Relaxed structures: CoSe

The crystal structure of CoSe at 3 GPa was changed from P63/mmc to wurtzite or rocksalt. The composition was held, and the atoms and the lattice relaxed at 3 GPa within each structure's symmetry.

CoSe (P63mc), at 3 GPa, relaxed in PBEsol (VASP):
{"group": "P6_3mc", "cell": {"a": 3.209, "c": 7.082}, "sites": [["Co", "2b", "1/3", "2/3", 0.0242], ["Se", "2b", "1/3", "2/3", 0.3518]]}

CoSe (Fm-3m), at 3 GPa, relaxed in PBEsol (VASP):
{"group": "Fm-3m", "cell": {"a": 4.812}, "sites": [["Co", "4a", 0, 0, 0], ["Se", "4b", 0, 0, 0.5]]}
